Relaxed structures: Hf3N2

In Hf3N2, a fraction x of the Hf atoms was replaced by Zr. Every composition used one cell of 10 atoms with 6 of these sites, and the atoms and the lattice relaxed.

Hf3N2 (C2/m), relaxed in r2SCAN (VASP):
{"group": "C2/m", "cell": {"a": 5.542, "b": 3.2, "c": 7.973, "beta": 103.37}, "sites": [["Hf", "2a", 0, 0, 0], ["Hf", "4i", 0.221, 0, 0.6615], ["N", "4i", 0.1122, 0.5, 0.8363]]}

Hf3N2 (C2/m), relaxed in PBE (VASP):
{"group": "C2/m", "cell": {"a": 5.573, "b": 3.218, "c": 8.0, "beta": 103.41}, "sites": [["Hf", "2a", 0, 0, 0], ["Hf", "4i", 0.2213, 0, 0.6627], ["N", "4i", 0.1117, 0.5, 0.8346]]}

Hf5ZrN4 (Pm), relaxed in PBE (VASP):
{"group": "Pm", "cell": {"a": 5.587, "b": 3.226, "c": 8.023, "beta": 103.38}, "sites": [["Hf", "1a", 0, 0, 0.0003], ["Hf", "1a", 0.7775, 0, 0.3373], ["Hf", "1b", 0.2782, 0.5, 0.3347], ["Hf", "1b", 0.4997, 0.5, 0.9992], ["Hf", "1b", 0.7222, 0.5, 0.6642], ["N", "1a", 0.3889, 0, 0.1648], ["N", "1a", 0.6158, 0, 0.8358], ["N", "1b", 0.1088, 0.5, 0.8372], ["N", "1b", 0.8873, 0.5, 0.1648], ["Zr", "1a", 0.2216, 0, 0.6618]]}

HfZr2N2 (P2/m), relaxed in PBE (VASP):
{"group": "P2/m", "cell": {"a": 5.643, "b": 3.257, "c": 8.061, "beta": 103.5}, "sites": [["Hf", "2n", 0.2776, 0.5, 0.3313], ["N", "2m", 0.387, 0, 0.171], ["N", "2n", 0.1066, 0.5, 0.83], ["Zr", "1a", 0, 0, 0], ["Zr", "1e", 0.5, 0.5, 0], ["Zr", "2m", 0.2219, 0, 0.664]]}

HfZr5N4 (Pm), relaxed in PBE (VASP):
{"group": "Pm", "cell": {"a": 5.656, "b": 3.265, "c": 8.082, "beta": 103.49}, "sites": [["Hf", "1b", 0.7233, 0.5, 0.6691], ["N", "1a", 0.39, 0, 0.1682], ["N", "1a", 0.6138, 0, 0.8295], ["N", "1b", 0.1061, 0.5, 0.8307], ["N", "1b", 0.8888, 0.5, 0.1687], ["Zr", "1a", 0.0002, 0, 0.0008], ["Zr", "1a", 0.2224, 0, 0.6662], ["Zr", "1a", 0.7773, 0, 0.3347], ["Zr", "1b", 0.2781, 0.5, 0.332], ["Zr", "1b", 0.4998, 0.5, 0.9999]]}

Zr3N2 (C2/m), relaxed in r2SCAN (VASP):
{"group": "C2/m", "cell": {"a": 5.654, "b": 3.265, "c": 8.113, "beta": 103.42}, "sites": [["N", "4i", 0.1117, 0.5, 0.8347], ["Zr", "2a", 0, 0, 0], ["Zr", "4i", 0.2228, 0, 0.6663]]}

Zr3N2 (C2/m), relaxed in PBE (VASP):
{"group": "C2/m", "cell": {"a": 5.669, "b": 3.272, "c": 8.108, "beta": 103.54}, "sites": [["N", "4i", 0.1105, 0.5, 0.8321], ["Zr", "2a", 0, 0, 0], ["Zr", "4i", 0.2222, 0, 0.668]]}
